Computed properties of SrCd2S3 (Cmmm)

The starting structure is that of SrCu2O3 (Cmmm), with O replaced by S and Cu replaced by Cd.

PBEsol: plane-wave DFT (VASP), gave the structure
PET-OMat-S: machine-learned potential, relaxed for itself
r2SCAN: meta-GGA DFT (Quantum ESPRESSO), at the PBEsol geometry

Computing times, on virtual CPUs of a shared server
Method | k-points | One run
PBEsol (VASP) | 7×7×9 | not given
r2SCAN (Quantum ESPRESSO) | 7×7×9 | 3.9 min on 4 CPUs
PET-OMat-S | n/a | under 1 s on 1 CPU
One run is the wall time to compute the 6-atom cell from scratch, at fixed geometry with those k-points, plus any analysis of its bands, orbitals and charges, which differs between methods.

A machine-learned potential finds that this structure, once disturbed, distorts and gains at least 187 meV per atom. The density of states is a broadened average over interpolated bands, and can be 20% or more from the value at the Fermi level itself. The formation energy's elemental references include the S8 molecule.

The crystal is orthorhombic (Cmmm). Its primitive cell in extended XYZ format, in Å:
6
Lattice="2.5858 -7.4416 0 2.5858 7.4416 0 0 0 3.9326" pbc="T T T"
S 2.586 5.043 0
S 2.586 -5.043 0
S 2.586 0 0
Sr 0 0 1.966
Cd 2.586 -2.528 0
Cd 2.586 2.528 0

At 0 K, local-orbital WC in the program SIESTA finds it unstable, with imaginary vibration at the zone centre (down to 81i cm⁻¹).

Method | Formation energy (eV/atom) | Volume per atom (Å³) | Density of states at E_F (states/eV per atom) | Highest phonon at Γ (cm⁻¹)
PBEsol | −0.843 | 25.23 | 0.15 | n/a
PET-OMat-S | −0.858 | 26.80 | n/a | 290
r2SCAN | n/a | n/a | 0.08 | n/a

It has no band gap in PBEsol, and the states at the Fermi level are mainly S p.